CoCu4Al2 (I4mm)

The starting structure is that of Cu (Fm-3m), with 2/7 of the Cu replaced by Al and 1/7 of the Cu replaced by Co in one ordered arrangement.

Our DFT code relaxed the cell in PBEsol, with our DFT code's soft PAW datasets, plane waves to 420 eV, Gaussian smearing of 0.1 eV. That geometry also served for the hybrid HSE06 (our DFT code). A copy was also relaxed with the machine-learned potential MACE-MPA-0 and r2SCAN (VASP).

Computing times, on virtual CPUs of a shared AMD EPYC server
Method | k-points | One run
PBEsol (our DFT code) | 13×13×13 | 2.7 min on 1 CPU
r2SCAN (VASP) | 13×13×13 | not given
HSE06 (our DFT code) | 11×11×11 | 1.7 min on 16 CPUs
MACE-MPA-0 | n/a | under 1 s on 1 CPU
One run is the wall time to compute the 7-atom cell from scratch, at fixed geometry with those k-points, plus any analysis of its bands, orbitals and charges, which differs between methods.

HSE06 tends to make a metal's bands too wide and its moments too large, so a GGA is often nearer to measurement. The density of states is a broadened average over interpolated bands, and can be 20% or more from the value at the Fermi level itself. The spins were started parallel, and another order may lie lower.

The crystal is tetragonal (I4mm). Its primitive cell in extended XYZ format, in Å:
7
Lattice="0 -2.663 0 -2.663 0 0 1.3315 -1.3315 -12.1875" pbc="T T T"
Al -1.331 -1.331 -8.498
Al 0 -2.663 -10.671
Co -1.331 -1.331 -1.876
Cu 0 -2.663 -0.219
Cu 0 -2.663 -3.464
Cu -1.331 -1.331 -5.081
Cu 0 -2.663 -6.754

Formation energy (eV/atom): PBEsol gives 0.048, MACE-MPA-0 gives 0.034, r2SCAN gives 0.023
Spin moment per atom (μB): PBEsol gives 0.22, HSE06 gives 0.29, r2SCAN gives 0.26
Volume per atom (Å³): PBEsol gives 12.35, MACE-MPA-0 gives 12.78, r2SCAN gives 12.58
Bulk modulus (GPa): MACE-MPA-0 gives 120
Density of states at E_F (states/eV per atom): PBEsol gives 0.72, HSE06 gives 0.31, r2SCAN gives 0.40

It has no band gap in PBEsol. It has none in HSE06 either.

At 0 K, MACE-MPA-0 finds no imaginary vibration at the zone centre. In PBEsol it is unstable against its elements.